Relaxed structures: InP

In InP, a fraction x of the In atoms was replaced by Al. Every composition used one cell of 12 atoms with 6 of these sites, and the atoms and the lattice relaxed.

AlInP2 (Cm), relaxed in PBE (VASP):
{"group": "Cm", "cell": {"a": 6.992, "b": 12.115, "c": 6.631, "beta": 90.0}, "sites": [["Al", "2a", 0.4943, 0.5, 0.0005], ["Al", "4b", 0.3359, 0.3361, 0.5008], ["In", "2a", 0.3273, 0, 0.4997], ["In", "4b", 0.0033, 0.3303, 0.9987], ["P", "2a", 0.3149, 0, 0.1118], ["P", "2a", 0.4794, 0.5, 0.6379], ["P", "4b", 0.0099, 0.3235, 0.6103], ["P", "4b", 0.3429, 0.343, 0.1402]]}
